Zn2Si (Immm)

Zn2Si was built from Cu2Si (Immm) by replacing Cu by Zn.

How was it computed?
r2SCAN: meta-GGA DFT (our DFT code), gave the structure
HSE06: hybrid DFT (our DFT code), relaxed for itself

Computing times, on virtual CPUs of a shared AMD EPYC server
Method | k-points | One run
r2SCAN (our DFT code) | 14×14×14 | 46 s on 1 CPU
HISS (our DFT code) | 11×11×11 | 35 s on 4 CPUs
HSE06 (our DFT code) | 11×11×11 | 37 s on 4 CPUs
One run is the wall time to compute the 3-atom cell from scratch, at fixed geometry with those k-points, plus any analysis of its bands, orbitals and charges, which differs between methods.

The cell's proportions changed by 31% as it relaxed. Relaxed with PBEsol (Quantum ESPRESSO) in place of PBEsol (our DFT code), this cell has proportions that differ by 11%, so its geometry is uncertain. The plasma energy is the unscreened one, from the bands' slopes on the Fermi surface, which was sampled on a fine grid of its own, and not on the k-mesh. It is not the plasmon's energy, which is shifted by transitions between bands. Among metals that have been measured, Drude fits to optical data mostly come within 10% of such values for simple and noble metals. They are up to about 40% lower for transition metals and their compounds, and lower still for strongly correlated ones. The mean over directions is a root mean square. The product ρλ of resistivity and mean free path follows from the Fermi surface alone, which was sampled on a fine grid of its own, and not on the k-mesh. It assumes one mean free path λ for all electrons, and gives neither ρ nor λ by itself. The smaller it is, the less resistivity a thin film's or wire's surfaces add. As a guide to real films it is rough: among metals that have been measured, fits to resistivity against thickness match it for some, and are larger for most, at times tenfold. The mean over directions is a harmonic one. HSE06 tends to make a metal's bands too wide and its moments too large, so a GGA is often nearer to measurement.

What does the calculation predict?
Property | r2SCAN | HSE06
Formation energy (eV/atom) | 0.302 | 0.283
Volume per atom (Å³) | 14.96 | 15.59
Drude plasma energy (mean over directions), in eV | 10.89 | n/a
Resistivity times mean free path, ρλ (mean over directions), in 10⁻¹⁶ Ω m² | 6.53 | n/a

It has no band gap in r2SCAN, and the states at the Fermi level are mainly Si p, Zn s and Zn p. It has none in HISS or HSE06 either.

What is known of its stability?
At 0 K, PBEsol in our DFT code finds an imaginary vibration in a supercell of 375 atoms, which may only come from too few k-points, though PBEsol in the program Quantum ESPRESSO finds no imaginary vibration at the zone centre. In r2SCAN it is unstable against its elements.

Where are the atoms?
{"space_group": "Immm (No. 71)", "abc_angstrom": [2.565, 3.804, 9.2], "angles": [90, 90, 90], "sites": [["Si", "2a", 0, 0, 0], ["Zn", "4i", 0, 0, 0.3307]]}